Relaxed structures: SnMoSe4

In SnMoSe4, every Se atom was replaced by S or Te. Each began in the structure of SnMoSe4, and the atoms and the lattice relaxed within its symmetry.

SnMoS4 (Cm), relaxed in r2SCAN+rVV10 (VASP):
{"group": "Cm", "cell": {"a": 11.946, "b": 3.378, "c": 6.192, "beta": 99.11}, "sites": [["Mo", "2a", 0.0067, 0, 0.3391], ["S", "2a", 0.1299, 0, 0.6855], ["S", "2a", 0.1308, 0.5, 0.2356], ["S", "2a", 0.3665, 0.5, 0.587], ["S", "2a", 0.3747, 0, 0.1558], ["Sn", "2a", 0.4923, 0, 0.8306]]}

SnMoS4 (Cm), relaxed in rev-vdW-DF2 (VASP):
{"group": "Cm", "cell": {"a": 11.607, "b": 3.377, "c": 6.305, "beta": 100.2}, "sites": [["Mo", "2a", 0.4934, 0.5, 0.6575], ["S", "2a", 0.1303, 0.5, 0.8421], ["S", "2a", 0.1383, 0, 0.4222], ["S", "2a", 0.3642, 0.5, 0.3198], ["S", "2a", 0.3655, 0, 0.7591], ["Sn", "2a", 0.0074, 0.5, 0.1655]]}

SnMoTe4 (Cm), unstable to distortion according to a learned potential, relaxed in r2SCAN+rVV10 (VASP):
{"group": "Cm", "cell": {"a": 13.038, "b": 3.713, "c": 7.268, "beta": 102.5}, "sites": [["Mo", "2a", 0.4939, 0.5, 0.6547], ["Sn", "2a", 0.0067, 0.5, 0.1518], ["Te", "2a", 0.1331, 0.5, 0.8527], ["Te", "2a", 0.1414, 0, 0.4327], ["Te", "2a", 0.3595, 0.5, 0.317], ["Te", "2a", 0.3644, 0, 0.7574]]}

SnMoTe4 (Cm), unstable to distortion according to a learned potential, relaxed in rev-vdW-DF2 (VASP):
{"group": "Cm", "cell": {"a": 12.992, "b": 3.686, "c": 7.352, "beta": 103.02}, "sites": [["Mo", "2a", 0.4948, 0.5, 0.6546], ["Sn", "2a", 0.0057, 0.5, 0.1477], ["Te", "2a", 0.136, 0.5, 0.8536], ["Te", "2a", 0.1425, 0, 0.4364], ["Te", "2a", 0.3568, 0.5, 0.3193], ["Te", "2a", 0.3632, 0, 0.7547]]}

SnMoS4 (Cm), held on the lattice of SnMoSe4, relaxed in r2SCAN+rVV10 (VASP):
{"group": "Cm", "cell": {"a": 12.32, "b": 3.518, "c": 6.574, "beta": 100.07}, "sites": [["Mo", "2a", 0.4857, 0.5, 0.65], ["S", "2a", 0.1104, 0.5, 0.8474], ["S", "2a", 0.133, 0, 0.4432], ["S", "2a", 0.3692, 0, 0.7263], ["S", "2a", 0.3792, 0.5, 0.3053], ["Sn", "2a", 0.0215, 0.5, 0.1941]]}

SnMoS4 (Cm), held on the lattice of SnMoSe4, relaxed in rev-vdW-DF2 (VASP):
{"group": "Cm", "cell": {"a": 12.096, "b": 3.495, "c": 6.717, "beta": 101.47}, "sites": [["Mo", "2a", 0.4868, 0.5, 0.6451], ["S", "2a", 0.1162, 0.5, 0.834], ["S", "2a", 0.1359, 0, 0.4464], ["S", "2a", 0.369, 0, 0.7351], ["S", "2a", 0.3721, 0.5, 0.3181], ["Sn", "2a", 0.019, 0.5, 0.1877]]}
